Relaxed structures: Rb2MnBr4

In Rb2MnBr4, one Rb atom in 8 was replaced by Sr, Cs or Ba. All runs used one cell of 28 atoms, in which the atoms and the lattice relaxed.

Sr substituting for Rb in Rb2MnBr4 (I4/mmm), 1 in 8, spin-polarized, relaxed in r2SCAN:
28
Lattice="-2.6461 2.6461 -8.5573 0.0127 -10.5415 0.0094 -10.5415 0.0127 -0.0094" pbc="T T T"
Br -10.491 -7.806 -8.495
Br -7.988 -5.302 -8.495
Mn -7.904 -2.63 -8.532
Mn -2.645 -2.619 -8.462
Mn -13.176 2.652 -8.542
Br -13.094 -5.251 -8.422
Br -10.542 -2.7 -8.422
Rb -5.316 0.052 -6.304
Rb -5.352 -5.342 -6.151
Rb -10.463 0.1 -6.16
Rb -10.448 -5.345 -6.038
Br -7.802 -2.566 -5.858
Br -2.686 -8.004 -5.848
Br -2.76 -2.504 -5.793
Br -7.913 -7.88 -5.258
Br -5.576 0.311 -2.944
Br -10.235 -5.558 -2.681
Br -5.567 -5.53 -2.704
Br -10.276 0.315 -2.713
Rb -2.599 -7.917 -2.43
Rb -7.889 -2.653 -2.439
Rb -2.631 -2.633 -2.427
Sr -7.935 -7.858 -2.187
Mn -5.274 0.01 -0.405
Br -2.629 -5.294 -0.194
Br -10.512 -2.623 -0.203
Br -5.277 -2.594 -0.135
Br -2.67 0.013 -0.135

Sr substituting for Rb in Rb2MnBr4 (I4/mmm), 1 in 8, spin-polarized, relaxed in PBEsol:
28
Lattice="-2.5933 2.5933 -8.4359 0.004 -10.3669 0.0008 -10.3669 0.004 -0.0008" pbc="T T T"
Br -10.306 -7.699 -8.38
Br -7.845 -5.239 -8.38
Mn -7.764 -2.596 -8.417
Mn -12.952 2.586 -8.418
Br -12.866 -5.184 -8.301
Br -10.36 -2.679 -8.301
Mn -2.597 -2.584 -8.346
Rb -5.222 0.04 -6.23
Rb -5.263 -5.268 -6.06
Rb -10.281 0.086 -6.061
Rb -10.262 -5.283 -5.945
Br -2.639 -7.883 -5.793
Br -7.665 -2.539 -5.794
Br -2.704 -2.477 -5.725
Br -7.792 -7.752 -5.157
Br -5.494 0.313 -2.911
Br -10.078 -5.466 -2.623
Br -5.476 -5.439 -2.649
Br -10.109 0.298 -2.649
Rb -2.552 -7.781 -2.405
Rb -7.767 -2.626 -2.406
Rb -2.589 -2.593 -2.392
Sr -7.813 -7.731 -2.115
Mn -5.188 0.007 -0.432
Br -2.588 -5.21 -0.194
Br -10.339 -2.589 -0.194
Br -5.204 -2.543 -0.132
Br -2.638 0.022 -0.132

Cs substituting for Rb in Rb2MnBr4 (I4/mmm), 1 in 8, spin-polarized, relaxed in r2SCAN:
28
Lattice="-2.6706 2.6706 -8.5439 -0.0003 -10.6838 -0.0003 -10.6838 -0.0003 0.0003" pbc="T T T"
Br -7.988 -5.336 -8.539
Br -2.694 -5.341 -8.522
Mn -8.01 -2.666 -8.539
Br -5.34 -2.669 -8.524
Mn -2.675 -2.667 -8.53
Br -10.685 -2.649 -8.522
Br -2.673 -0.002 -8.524
Br -10.689 2.646 -8.539
Mn -2.676 2.668 -8.539
Rb -10.689 -5.337 -6.152
Rb -5.338 -0.004 -6.154
Rb -5.337 -5.337 -6.141
Rb -10.689 -0.005 -6.141
Br -8.014 -8.012 -5.935
Br -2.668 -8.011 -5.854
Br -8.015 -2.674 -5.853
Br -2.668 -2.674 -5.852
Br -10.714 -5.313 -2.672
Br -5.312 -5.315 -2.678
Br -10.711 -0.031 -2.678
Br -5.313 -0.029 -2.694
Cs -8.018 -8.008 -2.455
Rb -2.665 -8.006 -2.391
Rb -8.02 -2.677 -2.391
Rb -2.665 -2.677 -2.391
Br -5.339 -2.678 0
Mn -5.341 -0.001 -0.036
Br -2.664 -0.003 0

Cs substituting for Rb in Rb2MnBr4 (I4/mmm), 1 in 8, spin-polarized, relaxed in PBEsol:
28
Lattice="-2.6301 2.6301 -8.4101 0.0003 -10.521 -0.0003 -10.521 0.0003 0.0003" pbc="T T T"
Br -7.869 -5.255 -8.403
Br -2.65 -5.26 -8.388
Br -10.522 -2.61 -8.388
Mn -7.888 -2.628 -8.405
Br -5.259 -2.627 -8.395
Mn -2.633 -2.628 -8.398
Br -2.634 -0.001 -8.395
Br -10.527 2.609 -8.403
Mn -2.632 2.627 -8.405
Rb -10.525 -5.256 -6.062
Rb -5.256 -5.257 -6.051
Rb -10.525 -0.004 -6.051
Rb -5.257 -0.003 -6.065
Br -7.891 -7.89 -5.846
Br -2.63 -7.89 -5.775
Br -7.892 -2.63 -5.774
Br -2.629 -2.631 -5.773
Br -10.545 -5.236 -2.619
Br -5.237 -5.238 -2.625
Br -10.543 -0.023 -2.625
Br -5.238 -0.022 -2.641
Cs -7.895 -7.886 -2.404
Rb -2.625 -7.885 -2.348
Rb -7.897 -2.635 -2.348
Rb -2.625 -2.635 -2.349
Br -5.257 -2.636 -0.002
Mn -5.257 -0.003 -0.034
Br -2.625 -0.003 -0.002

Ba substituting for Rb in Rb2MnBr4 (I4/mmm), 1 in 8, spin-polarized, relaxed in r2SCAN:
28
Lattice="-2.6604 2.6604 -8.4812 -0.0013 -10.6117 0.0099 -10.6117 -0.0013 -0.0099" pbc="T T T"
Mn -7.963 -7.957 -8.455
Br -10.606 -7.892 -8.403
Br -13.208 -5.303 -8.405
Br -8.027 -5.314 -8.403
Br -10.616 -2.711 -8.405
Mn -7.951 -2.637 -8.445
Mn -2.668 -2.638 -8.449
Mn -2.669 2.645 -8.445
Rb -5.321 0.015 -6.19
Rb -5.325 -5.295 -6.137
Rb -10.623 0.017 -6.147
Rb -10.612 -5.308 -6.034
Br -2.718 -8.04 -5.771
Br -7.878 -2.59 -5.781
Br -2.745 -2.562 -5.763
Br -7.925 -7.995 -5.586
Br -10.354 -5.565 -2.719
Br -5.539 -5.529 -2.722
Br -10.39 0.231 -2.732
Br -5.516 0.21 -2.747
Rb -2.659 -7.985 -2.383
Rb -7.933 -2.648 -2.393
Rb -2.708 -2.599 -2.389
Ba -7.943 -7.977 -2.223
Br -2.651 -5.316 -0.182
Br -10.602 -2.657 -0.192
Br -5.33 -2.638 -0.1
Br -2.668 0.023 -0.1

Ba substituting for Rb in Rb2MnBr4 (I4/mmm), 1 in 8, spin-polarized, relaxed in PBEsol:
28
Lattice="-2.6193 2.6193 -8.3447 -0.0022 -10.4472 0.0101 -10.4472 -0.0022 -0.0101" pbc="T T T"
Br -10.441 -7.769 -8.263
Mn -7.84 -7.834 -8.298
Br -13 -5.223 -8.269
Br -7.905 -5.233 -8.263
Br -10.451 -2.674 -8.269
Mn -7.828 -2.597 -8.317
Mn -2.628 -2.597 -8.32
Mn -2.628 2.603 -8.317
Rb -10.462 0.016 -6.051
Rb -5.239 0.014 -6.093
Rb -5.243 -5.21 -6.041
Rb -10.447 -5.227 -5.934
Br -2.68 -7.918 -5.694
Br -7.754 -2.547 -5.704
Br -2.703 -2.522 -5.685
Br -7.801 -7.873 -5.511
Br -10.185 -5.489 -2.663
Br -5.459 -5.453 -2.664
Br -10.219 0.233 -2.674
Br -5.438 0.213 -2.681
Rb -7.809 -2.607 -2.356
Rb -2.672 -2.553 -2.351
Rb -2.619 -7.862 -2.346
Ba -7.82 -7.854 -2.16
Br -2.61 -5.232 -0.188
Br -10.44 -2.617 -0.198
Br -5.248 -2.596 -0.103
Br -2.629 0.023 -0.103
